Relaxed structures: Ca3Mg2Ga

Films of Ca3Mg2Ga were cut with (010) or (100) faces. Each has the bulk's composition, and bare surfaces. Indices refer to the conventional cell of the ordered crystal (Cmmm). On the cubic axes of the simpler crystal in which Mg and Ga aren't told apart, (010) is of the type {110} and (100) is of the type {110}. The in-plane lattice was held at the bulk's, and all atoms relaxed.

Ca3Mg2Ga (Cmmm), relaxed in PBEsol:
{"group": "Cmmm", "cell": {"a": 5.249, "b": 15.884, "c": 7.952}, "sites": [["Ca", "4k", 0, 0, 0.2633], ["Ca", "8n", 0, 0.3273, 0.2766], ["Ga", "4j", 0, 0.1561, 0.5], ["Mg", "2b", 0, 0.5, 0], ["Mg", "2c", 0, 0.5, 0.5], ["Mg", "4i", 0, 0.1659, 0]]}

The (010) surface of Ca3Mg2Ga (Cmmm), 16.1 Å film, relaxed in r2SCAN:
24
Lattice="5.2986 0.0001 0 -0.0001 8.0374 0 0 0 26.5921" pbc="T T F"
Ca 0 2.171 6.411
Ca 0 5.866 6.411
Mg 2.649 0 6.892
Ga 2.649 4.019 6.916
Mg 0 0 9.14
Mg 0 4.019 9.09
Ca 2.649 2.137 9.378
Ca 2.649 5.901 9.378
Ga 2.649 4.019 11.936
Mg 2.649 0 12.045
Ca 0 2.217 12.012
Ca 0 5.821 12.012
Mg 0 0 14.547
Ca 2.649 2.217 14.581
Ca 2.649 5.821 14.581
Ga 0 4.019 14.656
Ca 0 2.137 17.214
Ca 0 5.901 17.214
Mg 2.649 0 17.452
Mg 2.649 4.019 17.503
Mg 0 0 19.7
Ga 0 4.019 19.676
Ca 2.649 2.171 20.181
Ca 2.649 5.866 20.181

The (010) surface of Ca3Mg2Ga (Cmmm), 16.1 Å film, relaxed in PBEsol:
24
Lattice="5.2497 0.0001 0 -0.0001 7.9517 0 0 0 26.5921" pbc="T T F"
Ca 0 2.154 6.492
Ca 0 5.798 6.492
Mg 2.625 0 6.947
Ga 2.625 3.976 6.982
Mg 0 0 9.2
Mg 0 3.976 9.157
Ca 2.625 2.113 9.412
Ca 2.625 5.839 9.412
Mg 2.625 0 12.045
Ca 0 2.189 12.03
Ga 2.625 3.976 11.952
Ca 0 5.762 12.03
Mg 0 0 14.547
Ca 2.625 2.19 14.562
Ga 0 3.976 14.64
Ca 2.625 5.762 14.562
Ca 0 2.112 17.18
Ca 0 5.839 17.18
Mg 2.625 0 17.393
Mg 2.625 3.976 17.436
Mg 0 0 19.645
Ga 0 3.976 19.61
Ca 2.625 2.154 20.101
Ca 2.625 5.798 20.101

The (100) surface of Ca3Mg2Ga (Cmmm), 8.0 Å film, relaxed in r2SCAN:
36
Lattice="16.0843 0 0 0 8.0374 0 0 0 18.315" pbc="T T F"
Ca 8.042 2.206 6.265
Mg 0 4.019 6.341
Ca 8.042 5.831 6.265
Ca 2.901 2.207 6.507
Ca 13.184 2.207 6.507
Ca 2.901 5.83 6.507
Ca 13.184 5.83 6.507
Ga 5.542 4.019 6.633
Ga 10.542 4.019 6.633
Mg 0 0 6.696
Mg 5.515 0 6.867
Mg 10.57 0 6.867
Mg 2.682 0 9.158
Mg 8.042 0 9.158
Mg 13.402 0 9.158
Ca 0 2.207 9.158
Ca 5.283 2.278 9.158
Ca 10.801 2.278 9.158
Ga 2.568 4.019 9.158
Mg 8.042 4.019 9.158
Ga 13.517 4.019 9.158
Ca 0 5.83 9.158
Ca 5.283 5.759 9.158
Ca 10.801 5.759 9.158
Mg 5.515 0 11.448
Mg 10.57 0 11.448
Mg 0 0 11.619
Ga 5.542 4.019 11.682
Ga 10.542 4.019 11.682
Ca 2.901 2.207 11.808
Ca 13.184 2.207 11.808
Ca 2.901 5.83 11.808
Ca 13.184 5.83 11.808
Ca 8.042 2.206 12.05
Mg 0 4.019 11.974
Ca 8.042 5.831 12.05

The (100) surface of Ca3Mg2Ga (Cmmm), 8.0 Å film, relaxed in PBEsol:
36
Lattice="15.8834 0 0 0 7.9517 0 0 0 18.315" pbc="T T F"
Ca 7.942 2.187 6.299
Ca 7.942 5.765 6.299
Mg 0 3.976 6.369
Ca 2.858 2.181 6.521
Ca 13.026 2.181 6.521
Ca 2.858 5.77 6.521
Ca 13.026 5.77 6.521
Mg 0 0 6.716
Ga 5.443 3.976 6.665
Ga 10.44 3.976 6.665
Mg 5.437 0 6.834
Mg 10.446 0 6.834
Mg 2.645 0 9.158
Mg 7.942 0 9.158
Mg 13.239 0 9.158
Ca 0 2.195 9.158
Ca 5.23 2.229 9.158
Ca 10.653 2.229 9.158
Ga 2.578 3.976 9.158
Mg 7.942 3.976 9.158
Ga 13.306 3.976 9.158
Ca 5.23 5.723 9.158
Ca 10.653 5.723 9.158
Ca 0 5.756 9.158
Mg 5.437 0 11.481
Mg 10.446 0 11.481
Mg 0 0 11.599
Ga 5.443 3.976 11.65
Ga 10.44 3.976 11.65
Ca 2.858 2.181 11.794
Ca 13.026 2.181 11.794
Ca 2.858 5.77 11.794
Ca 13.026 5.77 11.794
Mg 0 3.976 11.946
Ca 7.942 2.187 12.016
Ca 7.942 5.765 12.016
